Crystal record: Ti4WGe3 (I4/mcm)

The starting structure is a calculated one from the Alexandria database (agm006094687).

r2SCAN: meta-GGA DFT (our DFT code), gave the structure
HSE06: hybrid DFT (our DFT code), at the r2SCAN geometry
PBEsol: plane-wave DFT (our DFT code), relaxed for itself
PET-OMAD-S: machine-learned potential, relaxed for itself

Computing times, on virtual CPUs of a shared AMD EPYC server
Method | k-points | One run
r2SCAN (our DFT code) | 7×7×7 | 1.8 min on 1 CPU
r2SCAN (VASP) | 7×7×7 | not given
PBEsol (our DFT code) | 7×7×7 | 68 s on 1 CPU
r2SCAN+SOC (our DFT code) | 7×7×7 | 90 s on 4 CPUs
HSE06 (our DFT code) | 7×7×7 | 58 s on 16 CPUs
HSE12s (our DFT code) | 7×7×7 | 2 min on 16 CPUs
PET-OMAD-S | n/a | under 1 s on 1 CPU
One run is the wall time to compute the 16-atom cell from scratch, at fixed geometry with those k-points, plus any analysis of its bands, orbitals and charges, which differs between methods.

HSE06 tends to make a metal's bands too wide and its moments too large, so a GGA is often nearer to measurement. The density of states is a broadened average over interpolated bands, and can be 20% or more from the value at the Fermi level itself.

data_Ti4WGe3
_symmetry_space_group_name_H-M 'I4/mcm'
_symmetry_Int_Tables_number 140
_cell_length_a 9.915
_cell_length_b 9.915
_cell_length_c 5.11
_cell_angle_alpha 90
_cell_angle_beta 90
_cell_angle_gamma 90
loop_
_atom_site_label
_atom_site_fract_x
_atom_site_fract_y
_atom_site_fract_z
Ti1 0.0763 0.2233 0
Ge1 0 0 0.25
Ge2 0.3361 0.1639 0
W1 0 0.5 0.25

At 0 K, PBEsol finds no imaginary vibration at the zone centre.

Property | r2SCAN | HSE06 | PBEsol | PET-OMAD-S
Formation energy (eV/atom) | −0.629 | n/a | −0.653 | −0.642
Volume per atom (Å³) | 15.70 | n/a | 15.39 | 15.34
Bulk modulus (GPa) | n/a | n/a | 167 | 152
Density of states within 0.4 eV of E_F (states/eV per atom) | 0.67 | 0.43 | 0.76 | n/a
Shear modulus (GPa) | n/a | n/a | 84 | 64
Debye temperature from elasticity (K) | n/a | n/a | 433 | 377
Highest phonon at Γ (cm⁻¹) | n/a | n/a | 320 | 313

It has no band gap in r2SCAN, and the states at the Fermi level are mainly Ti d. It has none in HSE06 or HSE12s either.